Relaxed structures: BaSi

The outermost plane of Ba on both faces of a (100) film of BaSi was replaced by Ca, Sr or La. The film has 12 atoms in its cell. They relaxed, at the in-plane lattice that an earlier step gave it.

A (100) film of BaSi, about 7 Å thick, relaxed in PBEsol (VASP):
12
Lattice="11.8916 0 0 0 4.0816 0 0 0 17.9506" pbc="T T F"
Ba 1.802 1.02 6.583
Ba 10.09 3.061 6.583
Si 5.305 1.02 6.668
Si 6.587 3.061 6.668
Ba 7.714 1.02 8.975
Si 11.2 1.02 8.975
Si 0.692 3.061 8.975
Ba 4.177 3.061 8.975
Si 5.305 1.02 11.283
Si 6.587 3.061 11.283
Ba 1.802 1.02 11.367
Ba 10.09 3.061 11.367

A (100) film of BaSi, about 7 Å thick, with Ca for the outermost Ba, relaxed in PBEsol (VASP):
12
Lattice="11.8916 0 0 0 4.0816 0 0 0 17.7843" pbc="T T F"
Si 5.286 1.02 6.599
Si 6.605 3.061 6.599
Ca 1.678 1.02 6.852
Ca 10.213 3.061 6.852
Ba 7.732 1.02 8.892
Si 11.146 1.02 8.892
Si 0.746 3.061 8.892
Ba 4.159 3.061 8.892
Ca 1.678 1.02 10.932
Ca 10.213 3.061 10.932
Si 5.286 1.02 11.185
Si 6.605 3.061 11.185

A (100) film of BaSi, about 7 Å thick, with Sr for the outermost Ba, relaxed in PBEsol (VASP):
12
Lattice="11.8916 0 0 0 4.0816 0 0 0 17.7843" pbc="T T F"
Sr 1.769 1.02 6.624
Si 5.291 1.02 6.587
Si 6.601 3.061 6.587
Sr 10.122 3.061 6.624
Ba 7.707 1.02 8.892
Si 11.181 1.02 8.892
Si 0.71 3.061 8.892
Ba 4.185 3.061 8.892
Sr 1.769 1.02 11.161
Si 5.291 1.02 11.198
Si 6.601 3.061 11.198
Sr 10.122 3.061 11.161

A (100) film of BaSi, about 7 Å thick, with La for the outermost Ba, relaxed in PBEsol (VASP):
12
Lattice="11.8916 0 0 0 4.0816 0 0 0 17.7843" pbc="T T F"
Si 5.277 1.02 6.557
Si 6.615 3.061 6.557
La 1.606 1.02 6.805
La 10.286 3.061 6.805
Ba 7.731 1.02 8.892
Si 11.163 1.02 8.892
Si 0.728 3.061 8.892
Ba 4.161 3.061 8.892
La 1.606 1.02 10.979
La 10.286 3.061 10.979
Si 5.277 1.02 11.227
Si 6.615 3.061 11.227
